Relaxed structures: MnFeIrAl

In MnFeIrAl, one Fe atom in 8 was replaced by Co, Zn or Pt. All runs used one cell of 32 atoms, in which the atoms and the lattice relaxed.

Co substituting for Fe in MnFeIrAl (R3m), 1 in 8, spin-polarized, relaxed in PBEsol (doubtful):
{"group": "R3m", "cell": {"a": 8.233, "c": 20.218}, "sites": [["Al", "3a", 0, 0, 0.2497], ["Al", "3a", 0, 0, 0.7496], ["Al", "9b", 0.1668, 0.3335, 0.0831], ["Al", "9b", 0.1669, 0.3339, 0.5829], ["Co", "3a", 0, 0, 0.8753], ["Fe", "3a", 0, 0, 0.3761], ["Fe", "9b", 0.0001, 0.5, 0.3759], ["Fe", "9b", 0.1668, 0.3337, 0.2097], ["Ir", "3a", 0, 0, 0.1239], ["Ir", "3a", 0, 0, 0.6238], ["Ir", "9b", 0, 0.5, 0.1238], ["Ir", "9b", 0.0003, 0.5002, 0.624], ["Mn", "3a", 0, 0, 0.0009], ["Mn", "3a", 0, 0, 0.5005], ["Mn", "9b", 0.1668, 0.3337, 0.3336], ["Mn", "9b", 0.1673, 0.3346, 0.8337]]}

Zn substituting for Fe in MnFeIrAl (R3m), 1 in 8, spin-polarized, relaxed in PBEsol (doubtful):
{"group": "R3m", "cell": {"a": 8.262, "c": 20.275}, "sites": [["Al", "3a", 0, 0, 0.2496], ["Al", "3a", 0, 0, 0.7468], ["Al", "9b", 0.0058, 0.5029, 0.2507], ["Al", "9b", 0.1668, 0.3337, 0.0832], ["Fe", "3a", 0, 0, 0.3758], ["Fe", "9b", 0.001, 0.5005, 0.8762], ["Fe", "9b", 0.1668, 0.3335, 0.7097], ["Ir", "3a", 0, 0, 0.1237], ["Ir", "3a", 0, 0, 0.6236], ["Ir", "9b", 0.1667, 0.3334, 0.4572], ["Ir", "9b", 0.1672, 0.3344, 0.9573], ["Mn", "3a", 0, 0, 0.0009], ["Mn", "3a", 0, 0, 0.4999], ["Mn", "9b", 0.0005, 0.5002, 0.0006], ["Mn", "9b", 0.169, 0.3379, 0.8336], ["Zn", "3a", 0, 0, 0.8746]]}

Pt substituting for Fe in MnFeIrAl (R3m), 1 in 8, spin-polarized, relaxed in PBEsol (doubtful):
{"group": "R3m", "cell": {"a": 8.275, "c": 20.322}, "sites": [["Al", "3a", 0, 0, 0.2501], ["Al", "3a", 0, 0, 0.7469], ["Al", "9b", 0.0056, 0.5028, 0.2506], ["Al", "9b", 0.1678, 0.3356, 0.0829], ["Fe", "3a", 0, 0, 0.3764], ["Fe", "9b", 0.0003, 0.5002, 0.3762], ["Fe", "9b", 0.1668, 0.3336, 0.2099], ["Ir", "3a", 0, 0, 0.1228], ["Ir", "3a", 0, 0, 0.6236], ["Ir", "9b", 0.1667, 0.3334, 0.4572], ["Ir", "9b", 0.1668, 0.3337, 0.9573], ["Mn", "3a", 0, 0, 0.003], ["Mn", "3a", 0, 0, 0.5001], ["Mn", "9b", 0.0008, 0.5004, 0.0005], ["Mn", "9b", 0.1721, 0.3441, 0.8328], ["Pt", "3a", 0, 0, 0.8749]]}
